Relaxed structures: KRbCd2Ir2Cl12

In KRbCd2Ir2Cl12, every Ir atom was replaced by Co, Ru, Rh or Sb. Each began in the structure of KRbCd2Ir2Cl12, and the atoms and the lattice relaxed within its symmetry.

KRbCd2Co2Cl12 (C2), relaxed in PBEsol (VASP):
{"group": "C2", "cell": {"a": 15.248, "b": 11.053, "c": 6.384, "beta": 114.64}, "sites": [["Cd", "4c", 0.2493, 0.6668, 0.2545], ["Cl", "4c", 0.1521, 0.6976, 0.8107], ["Cl", "4c", 0.1528, 0.8275, 0.3752], ["Cl", "4c", 0.1543, 0.9799, 0.7907], ["Cl", "4c", 0.1565, 0.475, 0.2872], ["Cl", "4c", 0.1577, 0.3282, 0.8709], ["Cl", "4c", 0.1585, 0.1919, 0.3002], ["Co", "4c", 0.2476, 0.8333, 0.7528], ["K", "2a", 0, 0.999, 0], ["Rb", "2b", 0, 0.5005, 0.5]]}

KRbCd2Ru2Cl12 (C2), spin-polarized, relaxed in PBEsol (VASP):
{"group": "C2", "cell": {"a": 15.34, "b": 11.283, "c": 6.515, "beta": 115.07}, "sites": [["Cd", "4c", 0.2493, 0.6667, 0.255], ["Cl", "4c", 0.1493, 0.6937, 0.8158], ["Cl", "4c", 0.1504, 0.8263, 0.3629], ["Cl", "4c", 0.1519, 0.9856, 0.7909], ["Cl", "4c", 0.1535, 0.4808, 0.2858], ["Cl", "4c", 0.1551, 0.3262, 0.8578], ["Cl", "4c", 0.1562, 0.1876, 0.3043], ["K", "2a", 0, 0.9991, 0], ["Rb", "2b", 0, 0.5006, 0.5], ["Ru", "4c", 0.2476, 0.8333, 0.7532]]}

KRbCd2Rh2Cl12 (C2), relaxed in PBEsol (VASP):
{"group": "C2", "cell": {"a": 15.395, "b": 11.216, "c": 6.478, "beta": 114.79}, "sites": [["Cd", "4c", 0.2494, 0.6668, 0.2539], ["Cl", "4c", 0.1506, 0.6931, 0.8141], ["Cl", "4c", 0.1511, 0.8267, 0.3636], ["Cl", "4c", 0.1524, 0.9844, 0.7911], ["Cl", "4c", 0.154, 0.4808, 0.2873], ["Cl", "4c", 0.1551, 0.3264, 0.8603], ["Cl", "4c", 0.1557, 0.1887, 0.3052], ["K", "2a", 0, 0.9992, 0], ["Rb", "2b", 0, 0.5003, 0.5], ["Rh", "4c", 0.248, 0.8333, 0.7523]]}

KRbCd2Sb2Cl12 (C2), relaxed in PBEsol (VASP):
{"group": "C2", "cell": {"a": 15.486, "b": 11.869, "c": 6.845, "beta": 116.2}, "sites": [["Cd", "4c", 0.2495, 0.3334, 0.2466], ["Cl", "4c", 0.139, 0.4976, 0.019], ["Cl", "4c", 0.1392, 0.3102, 0.4473], ["Cl", "4c", 0.1411, 0.6895, 0.4587], ["Cl", "4c", 0.1411, 0.1838, 0.9577], ["Cl", "4c", 0.1431, 0.9988, 0.5067], ["Cl", "4c", 0.1431, 0.82, 0.959], ["K", "2a", 0, 0.001, 0], ["Rb", "2b", 0, 0.4991, 0.5], ["Sb", "4c", 0.2495, 0.1666, 0.7468]]}

KRbCd2Sb2Cl12 (C2), held on the lattice of KRbCd2Ir2Cl12, relaxed in r2SCAN (VASP):
{"group": "C2", "cell": {"a": 15.51, "b": 11.324, "c": 6.539, "beta": 114.86}, "sites": [["Cd", "4c", 0.2487, 0.6664, 0.3108], ["Cl", "4c", 0.1266, 0.715, 0.8987], ["Cl", "4c", 0.129, 0.8017, 0.395], ["Cl", "4c", 0.1341, 0.4854, 0.2562], ["Cl", "4c", 0.1392, 0.1543, 0.2773], ["Cl", "4c", 0.143, 0.3317, 0.7486], ["Cl", "4c", 0.1568, 0.0118, 0.8202], ["K", "2a", 0, 0.956, 0], ["Rb", "2b", 0, 0.5477, 0.5], ["Sb", "4c", 0.2445, 0.3319, 0.1843]]}

KRbCd2Sb2Cl12 (C2), held on the lattice of KRbCd2Ir2Cl12, relaxed in PBEsol (VASP):
{"group": "C2", "cell": {"a": 15.376, "b": 11.281, "c": 6.515, "beta": 114.98}, "sites": [["Cd", "4c", 0.2497, 0.6661, 0.3097], ["Cl", "4c", 0.126, 0.7147, 0.8981], ["Cl", "4c", 0.1287, 0.7995, 0.3935], ["Cl", "4c", 0.135, 0.4865, 0.2598], ["Cl", "4c", 0.1415, 0.1562, 0.2734], ["Cl", "4c", 0.1419, 0.3301, 0.7472], ["Cl", "4c", 0.1532, 0.0134, 0.8123], ["K", "2a", 0, 0.9564, 0], ["Rb", "2b", 0, 0.5469, 0.5], ["Sb", "4c", 0.245, 0.3319, 0.186]]}
